Relaxed structures: Pb2Mg2SSe3

In Pb2Mg2SSe3, every Pb atom was replaced by Zn, Sn or Hg. Each began in the structure of Pb2Mg2SSe3, and the atoms and the lattice relaxed within its symmetry.

Zn2Mg2SSe3 (P3m1), relaxed in HSE06 (VASP):
{"group": "P3m1", "cell": {"a": 4.07, "c": 13.259}, "sites": [["Mg", "1c", "2/3", "1/3", 0.2521], ["Mg", "1c", "2/3", "1/3", 0.7408], ["S", "1b", "1/3", "2/3", 0.6862], ["Se", "1b", "1/3", "2/3", 0.1834], ["Se", "1c", "2/3", "1/3", 0.4472], ["Se", "1c", "2/3", "1/3", 0.936], ["Zn", "1b", "1/3", "2/3", 0.509], ["Zn", "1b", "1/3", "2/3", 0.9969]]}

Zn2Mg2SSe3 (P3m1), relaxed in PBEsol (VASP):
{"group": "P3m1", "cell": {"a": 4.043, "c": 13.213}, "sites": [["Mg", "1c", "2/3", "1/3", 0.2527], ["Mg", "1c", "2/3", "1/3", 0.7408], ["S", "1b", "1/3", "2/3", 0.6853], ["Se", "1b", "1/3", "2/3", 0.1818], ["Se", "1c", "2/3", "1/3", 0.4484], ["Se", "1c", "2/3", "1/3", 0.9366], ["Zn", "1b", "1/3", "2/3", 0.5095], ["Zn", "1b", "1/3", "2/3", 0.9967]]}

Zn2Mg2SSe3 (P3m1), relaxed in r2SCAN (VASP):
{"group": "P3m1", "cell": {"a": 4.055, "c": 13.246}, "sites": [["Mg", "1c", "2/3", "1/3", 0.2522], ["Mg", "1c", "2/3", "1/3", 0.741], ["S", "1b", "1/3", "2/3", 0.6858], ["Se", "1b", "1/3", "2/3", 0.1827], ["Se", "1c", "2/3", "1/3", 0.4474], ["Se", "1c", "2/3", "1/3", 0.9362], ["Zn", "1b", "1/3", "2/3", 0.5095], ["Zn", "1b", "1/3", "2/3", 0.997]]}

Sn2Mg2SSe3 (P3m1), unstable to distortion according to a learned potential, relaxed in PBEsol (VASP):
{"group": "P3m1", "cell": {"a": 4.088, "c": 16.356}, "sites": [["Mg", "1c", "2/3", "1/3", 0.2538], ["Mg", "1c", "2/3", "1/3", 0.7444], ["S", "1b", "1/3", "2/3", 0.7084], ["Se", "1b", "1/3", "2/3", 0.2033], ["Se", "1c", "2/3", "1/3", 0.4191], ["Se", "1c", "2/3", "1/3", 0.9105], ["Sn", "1b", "1/3", "2/3", 0.0016], ["Sn", "1b", "1/3", "2/3", 0.5106]]}

Sn2Mg2SSe3 (P3m1), unstable to distortion according to a learned potential, relaxed in r2SCAN (VASP):
{"group": "P3m1", "cell": {"a": 4.093, "c": 16.82}, "sites": [["Mg", "1c", "2/3", "1/3", 0.2535], ["Mg", "1c", "2/3", "1/3", 0.7446], ["S", "1b", "1/3", "2/3", 0.7133], ["Se", "1b", "1/3", "2/3", 0.2088], ["Se", "1c", "2/3", "1/3", 0.4176], ["Se", "1c", "2/3", "1/3", 0.9096], ["Sn", "1b", "1/3", "2/3", 0.5063], ["Sn", "1b", "1/3", "2/3", 0.998]]}

Hg2Mg2SSe3 (P3m1), relaxed in HSE06 (VASP):
{"group": "P3m1", "cell": {"a": 4.249, "c": 13.797}, "sites": [["Hg", "1b", "1/3", "2/3", 0.5098], ["Hg", "1b", "1/3", "2/3", 0.9996], ["Mg", "1c", "2/3", "1/3", 0.2493], ["Mg", "1c", "2/3", "1/3", 0.7397], ["S", "1b", "1/3", "2/3", 0.6955], ["Se", "1b", "1/3", "2/3", 0.193], ["Se", "1c", "2/3", "1/3", 0.4372], ["Se", "1c", "2/3", "1/3", 0.9276]]}

Hg2Mg2SSe3 (P3m1), relaxed in PBEsol (VASP):
{"group": "P3m1", "cell": {"a": 4.238, "c": 13.704}, "sites": [["Hg", "1b", "1/3", "2/3", 0.5104], ["Hg", "1b", "1/3", "2/3", 0.9991], ["Mg", "1c", "2/3", "1/3", 0.2489], ["Mg", "1c", "2/3", "1/3", 0.7385], ["S", "1b", "1/3", "2/3", 0.6963], ["Se", "1b", "1/3", "2/3", 0.1929], ["Se", "1c", "2/3", "1/3", 0.4381], ["Se", "1c", "2/3", "1/3", 0.9277]]}

Hg2Mg2SSe3 (P3m1), relaxed in r2SCAN (VASP):
{"group": "P3m1", "cell": {"a": 4.245, "c": 13.825}, "sites": [["Hg", "1b", "1/3", "2/3", 0.0002], ["Hg", "1b", "1/3", "2/3", 0.5104], ["Mg", "1c", "2/3", "1/3", 0.249], ["Mg", "1c", "2/3", "1/3", 0.7395], ["S", "1b", "1/3", "2/3", 0.6961], ["Se", "1b", "1/3", "2/3", 0.1936], ["Se", "1c", "2/3", "1/3", 0.4363], ["Se", "1c", "2/3", "1/3", 0.9267]]}

Sn2Mg2SSe3 (P3m1), held on the lattice of Pb2Mg2SSe3, relaxed in HSE06 (VASP):
{"group": "P3m1", "cell": {"a": 4.191, "c": 16.317}, "sites": [["Mg", "1c", "2/3", "1/3", 0.2519], ["Mg", "1c", "2/3", "1/3", 0.7434], ["S", "1b", "1/3", "2/3", 0.7121], ["Se", "1b", "1/3", "2/3", 0.2086], ["Se", "1c", "2/3", "1/3", 0.4194], ["Se", "1c", "2/3", "1/3", 0.9112], ["Sn", "1b", "1/3", "2/3", 0.5068], ["Sn", "1b", "1/3", "2/3", 0.9983]]}

Sn2Mg2SSe3 (P3m1), held on the lattice of Pb2Mg2SSe3, relaxed in PBEsol (VASP):
{"group": "P3m1", "cell": {"a": 4.172, "c": 16.099}, "sites": [["Mg", "1c", "2/3", "1/3", 0.2526], ["Mg", "1c", "2/3", "1/3", 0.7433], ["S", "1b", "1/3", "2/3", 0.7091], ["Se", "1b", "1/3", "2/3", 0.2047], ["Se", "1c", "2/3", "1/3", 0.4201], ["Se", "1c", "2/3", "1/3", 0.9113], ["Sn", "1b", "1/3", "2/3", 0.0007], ["Sn", "1b", "1/3", "2/3", 0.51]]}

Sn2Mg2SSe3 (P3m1), held on the lattice of Pb2Mg2SSe3, relaxed in r2SCAN (VASP):
{"group": "P3m1", "cell": {"a": 4.179, "c": 16.316}, "sites": [["Mg", "1c", "2/3", "1/3", 0.2519], ["Mg", "1c", "2/3", "1/3", 0.7434], ["S", "1b", "1/3", "2/3", 0.7128], ["Se", "1b", "1/3", "2/3", 0.209], ["Se", "1c", "2/3", "1/3", 0.4185], ["Se", "1c", "2/3", "1/3", 0.9105], ["Sn", "1b", "1/3", "2/3", 0.507], ["Sn", "1b", "1/3", "2/3", 0.9986]]}
